Relaxed structures: Pb2FeTaO6

In Pb2FeTaO6, every Fe atom was replaced by Al or Ru. Each began in the structure of Pb2FeTaO6, and the atoms and the lattice relaxed within its symmetry.

Pb2FeTaO6 (P4/mmm), spin-polarized, not the ground state, unstable to distortion according to a learned potential, relaxed in WC (Quantum ESPRESSO):
{"group": "P4/mmm", "cell": {"a": 3.943, "c": 8.079}, "sites": [["Fe", "1a", 0, 0, 0], ["O", "2e", 0, 0.5, 0.5], ["O", "2f", 0, 0.5, 0], ["O", "2g", 0, 0, 0.2551], ["Pb", "2h", 0.5, 0.5, 0.2173], ["Ta", "1b", 0, 0, 0.5]]}

Pb2FeTaO6 (P4/mmm), spin-polarized, not the ground state, unstable to distortion according to a learned potential, relaxed in rMS-RPBEl (VASP):
{"group": "P4/mmm", "cell": {"a": 4.003, "c": 8.189}, "sites": [["Fe", "1a", 0, 0, 0], ["O", "2e", 0, 0.5, 0.5], ["O", "2f", 0, 0.5, 0], ["O", "2g", 0, 0, 0.2572], ["Pb", "2h", 0.5, 0.5, 0.2165], ["Ta", "1b", 0, 0, 0.5]]}

Pb2FeTaO6 (P4/mmm), spin-polarized, not the ground state, unstable to distortion according to a learned potential, relaxed in LDA (SIESTA) (doubtful):
{"group": "P4/mmm", "cell": {"a": 3.915, "c": 7.795}, "sites": [["Fe", "1a", 0, 0, 0], ["O", "2e", 0, 0.5, 0.5], ["O", "2f", 0, 0.5, 0], ["O", "2g", 0, 0, 0.2484], ["Pb", "2h", 0.5, 0.5, 0.218], ["Ta", "1b", 0, 0, 0.5]]}

Pb2AlTaO6 (P4/mmm), relaxed in r2SCAN (VASP):
{"group": "P4/mmm", "cell": {"a": 3.954, "c": 7.836}, "sites": [["Al", "1a", 0, 0, 0], ["O", "2e", 0, 0.5, 0.5], ["O", "2f", 0, 0.5, 0], ["O", "2g", 0, 0, 0.246], ["Pb", "2h", 0.5, 0.5, 0.2159], ["Ta", "1b", 0, 0, 0.5]]}

Pb2AlTaO6 (P4/mmm), relaxed in rMS-RPBEl (VASP):
{"group": "P4/mmm", "cell": {"a": 3.978, "c": 7.894}, "sites": [["Al", "1a", 0, 0, 0], ["O", "2e", 0, 0.5, 0.5], ["O", "2f", 0, 0.5, 0], ["O", "2g", 0, 0, 0.2471], ["Pb", "2h", 0.5, 0.5, 0.216], ["Ta", "1b", 0, 0, 0.5]]}

Pb2AlTaO6 (P4/mmm), relaxed in MS2 (VASP):
{"group": "P4/mmm", "cell": {"a": 3.947, "c": 7.807}, "sites": [["Al", "1a", 0, 0, 0], ["O", "2e", 0, 0.5, 0.5], ["O", "2f", 0, 0.5, 0], ["O", "2g", 0, 0, 0.2457], ["Pb", "2h", 0.5, 0.5, 0.2165], ["Ta", "1b", 0, 0, 0.5]]}

Pb2AlTaO6 (P4/mmm), relaxed in LDA (SIESTA):
{"group": "P4/mmm", "cell": {"a": 3.909, "c": 7.744}, "sites": [["Al", "1a", 0, 0, 0], ["O", "2e", 0, 0.5, 0.5], ["O", "2f", 0, 0.5, 0], ["O", "2g", 0, 0, 0.2462], ["Pb", "2h", 0.5, 0.5, 0.218], ["Ta", "1b", 0, 0, 0.5]]}

Pb2RuTaO6 (P4/mmm), spin-polarized, unstable to distortion according to a learned potential, relaxed in r2SCAN (VASP):
{"group": "P4/mmm", "cell": {"a": 4.022, "c": 8.021}, "sites": [["O", "2e", 0, 0.5, 0.5], ["O", "2f", 0, 0.5, 0], ["O", "2g", 0, 0, 0.2555], ["Pb", "2h", 0.5, 0.5, 0.2187], ["Ru", "1a", 0, 0, 0], ["Ta", "1b", 0, 0, 0.5]]}

Pb2RuTaO6 (P4/mmm), spin-polarized, unstable to distortion according to a learned potential, relaxed in WC (Quantum ESPRESSO):
{"group": "P4/mmm", "cell": {"a": 4.002, "c": 7.956}, "sites": [["O", "2e", 0, 0.5, 0.5], ["O", "2f", 0, 0.5, 0], ["O", "2g", 0, 0, 0.2539], ["Pb", "2h", 0.5, 0.5, 0.2202], ["Ru", "1a", 0, 0, 0], ["Ta", "1b", 0, 0, 0.5]]}

Pb2RuTaO6 (P4/mmm), spin-polarized, unstable to distortion according to a learned potential, relaxed in rMS-RPBEl (VASP):
{"group": "P4/mmm", "cell": {"a": 4.042, "c": 8.056}, "sites": [["O", "2e", 0, 0.5, 0.5], ["O", "2f", 0, 0.5, 0], ["O", "2g", 0, 0, 0.2556], ["Pb", "2h", 0.5, 0.5, 0.2184], ["Ru", "1a", 0, 0, 0], ["Ta", "1b", 0, 0, 0.5]]}

Pb2RuTaO6 (P4/mmm), spin-polarized, unstable to distortion according to a learned potential, relaxed in MS2 (VASP):
{"group": "P4/mmm", "cell": {"a": 4.014, "c": 8.0}, "sites": [["O", "2e", 0, 0.5, 0.5], ["O", "2f", 0, 0.5, 0], ["O", "2g", 0, 0, 0.2554], ["Pb", "2h", 0.5, 0.5, 0.2193], ["Ru", "1a", 0, 0, 0], ["Ta", "1b", 0, 0, 0.5]]}

Pb2RuTaO6 (P4/mmm), spin-polarized, unstable to distortion according to a learned potential, relaxed in LDA (SIESTA) (doubtful):
{"group": "P4/mmm", "cell": {"a": 3.969, "c": 7.883}, "sites": [["O", "2e", 0, 0.5, 0.5], ["O", "2f", 0, 0.5, 0], ["O", "2g", 0, 0, 0.2532], ["Pb", "2h", 0.5, 0.5, 0.2225], ["Ru", "1a", 0, 0, 0], ["Ta", "1b", 0, 0, 0.5]]}

Pb2AlTaO6 (P4/mmm), held on the lattice of Pb2FeTaO6, relaxed in r2SCAN (VASP):
{"group": "P4/mmm", "cell": {"a": 3.984, "c": 8.104}, "sites": [["Al", "1a", 0, 0, 0], ["O", "2e", 0, 0.5, 0.5], ["O", "2f", 0, 0.5, 0], ["O", "2g", 0, 0, 0.2495], ["Pb", "2h", 0.5, 0.5, 0.2142], ["Ta", "1b", 0, 0, 0.5]]}

Pb2AlTaO6 (P4/mmm), held on the lattice of Pb2FeTaO6, relaxed in PBEsol (VASP):
{"group": "P4/mmm", "cell": {"a": 3.948, "c": 8.046}, "sites": [["Al", "1a", 0, 0, 0], ["O", "2e", 0, 0.5, 0.5], ["O", "2f", 0, 0.5, 0], ["O", "2g", 0, 0, 0.2488], ["Pb", "2h", 0.5, 0.5, 0.2147], ["Ta", "1b", 0, 0, 0.5]]}

Pb2AlTaO6 (P4/mmm), held on the lattice of Pb2FeTaO6, relaxed in rMS-RPBEl (VASP):
{"group": "P4/mmm", "cell": {"a": 4.003, "c": 8.19}, "sites": [["Al", "1a", 0, 0, 0], ["O", "2e", 0, 0.5, 0.5], ["O", "2f", 0, 0.5, 0], ["O", "2g", 0, 0, 0.251], ["Pb", "2h", 0.5, 0.5, 0.214], ["Ta", "1b", 0, 0, 0.5]]}

Pb2AlTaO6 (P4/mmm), held on the lattice of Pb2FeTaO6, relaxed in MS2 (VASP):
{"group": "P4/mmm", "cell": {"a": 3.94, "c": 7.904}, "sites": [["Al", "1a", 0, 0, 0], ["O", "2e", 0, 0.5, 0.5], ["O", "2f", 0, 0.5, 0], ["O", "2g", 0, 0, 0.2468], ["Pb", "2h", 0.5, 0.5, 0.2158], ["Ta", "1b", 0, 0, 0.5]]}

Pb2AlTaO6 (P4/mmm), held on the lattice of Pb2FeTaO6, relaxed in LDA (SIESTA):
{"group": "P4/mmm", "cell": {"a": 3.915, "c": 7.796}, "sites": [["Al", "1a", 0, 0, 0], ["O", "2e", 0, 0.5, 0.5], ["O", "2f", 0, 0.5, 0], ["O", "2g", 0, 0, 0.2468], ["Pb", "2h", 0.5, 0.5, 0.2176], ["Ta", "1b", 0, 0, 0.5]]}
